Crystal record: K2FeGaF7 (Imma)

The starting structure is that of Na2NiAlF7 (Imma), with Ni replaced by Fe, Na replaced by K, and Al replaced by Ga.

VASP relaxed the atoms and the lattice in PBE+U, with PBE PAW potentials (F, K_sv, Fe_pv, Ga_d), a 520 eV cutoff, Gaussian smearing of 0.05 eV, U = 5.3 eV on Fe d and 4×4×4 k-points along the computed cell's own vectors. r2SCAN was run once at that geometry, with no U, from the same starting spins. The spins are collinear and spin–orbit coupling is left out, so no moment has an orbital part. An atom's moment is the part within a sphere round it, so the atoms' moments needn't add up to the cell's. In a test, such moments on V to Ni lay typically 0.2 to 0.4 μB from measured ordered moments. In a test, a search of spin orders like the one below ended with antiparallel spins for three in four known antiferromagnets, and with parallel ones for seven in eight ferromagnets.

Computing times, on virtual CPUs of a shared Intel Xeon server
Method | k-points | Work | Runs | Total CPU time
PBE+U (VASP) | 4×4×4 | 1 cell of 22 atoms, relaxed | 7 | 7.4 h
r2SCAN (VASP) | 4×4×4 | 1 cell of 22 atoms, fixed geometry | 1 | 2.4 h
A total includes any relaxation, mostly from another method's geometry, and further runs for band edges, spin states, other properties or references, whose cells and meshes can differ.

The PBE+U formation energy is against the pure elements, each relaxed by the same method but with no U on Fe. It includes the fitted corrections of Wang et al. (2021) that the Materials Project uses: −0.462 eV for each F and −2.256 eV for each Fe. In a test on known compounds, such values lay typically 0.05 eV per atom from measured enthalpies, and over 0.18 in one case of ten. It doesn't show whether the crystal is stable against other compounds.

The crystal is orthorhombic (Imma). Its 22-atom cell in extended XYZ format, in Å:
22
Lattice="-3.8469 5.4144 4.0179 3.8469 -5.4144 4.0179 3.8469 5.4144 -4.0179" pbc="T T T"
F 2.435 6.616 -0.615
F 2.435 1.201 0.615
F 3.847 2.707 2.914
F 3.847 -0.945 1.65
F 1.412 1.201 3.403
F 3.847 4.47 -1.65
F 0 2.707 1.104
F 0 6.359 2.368
F 0 0.945 5.668
F 2.435 4.213 0.615
F 5.259 1.201 0.615
F 1.412 -1.201 4.633
F 1.412 4.213 3.403
F -1.412 4.213 3.403
K 1.923 2.707 -2.009
K 1.923 -2.707 2.009
K 0 0 0
K 0 5.414 0
Fe -1.923 2.707 2.009
Fe 1.923 2.707 2.009
Ga 0 0 4.018
Ga 3.847 0 0

Spin moments in μB, in the same order of atoms:
PBE+U: 0.02 −0.02 0.00 0.00 −0.02 0.00 0.00 0.00 0.00 −0.02 0.02 0.02 −0.02 0.02 0.00 0.00 0.00 0.00 3.79 −3.79 0.00 0.00
r2SCAN: 0.03 −0.03 0.00 0.00 −0.03 0.00 0.00 0.00 0.00 −0.03 0.03 0.03 −0.03 0.03 0.00 0.00 0.00 0.00 3.71 −3.71 0.00 0.00

Property | Method and value
Net spin moment of the 22-atom cell | PBE+U gives 0.00 μB, r2SCAN gives 0.00 μB
Formation energy | PBE+U gives −2.956 eV/atom
Volume | PBE+U gives 15.22 Å³ per atom

In PBE+U the state given has antiparallel spins that cancel, and a gap at the computed k-points. Its spins started with sizes of 5 μB on Fe. The crystal was first relaxed from a start with parallel spins, and one other pattern of signs was then tried at that geometry. That lay 2 meV per atom of Fe below the first state, so it was relaxed in its turn and is the one given. The first had parallel spins, with a net moment of 8.00 μB for this cell. So small a difference leaves the true order open. The relaxation kept the symmetry of the atoms and their starting spins. Any distortions of under 0.02 Å were then averaged out.